Relaxed structures: Ga2O3

The amount of Ge in Ga2O3 was varied, by putting it in place of one Ga atom in cells of 20 and 10 atoms. In each cell the atoms and the lattice relaxed.

Ge substituting for Ga in Ga2O3 (R-3c), 12.5% Ge, relaxed in PBE (VASP):
20
Lattice="2.5529 -4.4218 0 -2.5529 -4.4218 0 0 2.9479 -9.1727" pbc="T T T"
Ga 0 0 -8.886
O -0.772 -4.293 -8.036
O 1.551 -2.944 -8.036
O -0.779 -1.607 -8.036
Ga 0 -5.896 -7.199
Ge 0 -2.948 -6.575
O 0.777 -4.56 -5.73
O -1.784 -2.815 -5.73
O 1.007 -1.47 -5.73
Ga 0 0 -4.86
Ga 0 -5.896 -4.237
O -1.007 -4.418 -3.433
O 1.777 -3.085 -3.433
O -0.77 -1.341 -3.433
Ga 0 -2.948 -2.605
Ga 0 0 -1.969
O 0.772 -4.289 -1.151
O -1.548 -2.946 -1.151
O 0.776 -1.609 -1.151
Ga 0 -5.896 -0.343

Ge substituting for Ga in Ga2O3 (R-3c), 25% Ge, spin-polarized, relaxed in PBE (VASP):
10
Lattice="2.5702 -4.4516 0.0002 -2.5702 -4.4516 0 -2.5704 1.4839 -4.6236" pbc="T T T"
Ga -2.57 -1.484 -4.317
O -0.991 -4.441 -3.493
O -3.37 -3.089 -3.493
O -0.78 -1.373 -3.494
Ga 0 -2.968 -2.644
Ge -2.57 -4.452 -1.95
O -1.763 -6.109 -1.151
O 0.731 -4.322 -1.151
O -1.539 -2.924 -1.151
Ga 0 -5.936 -0.273
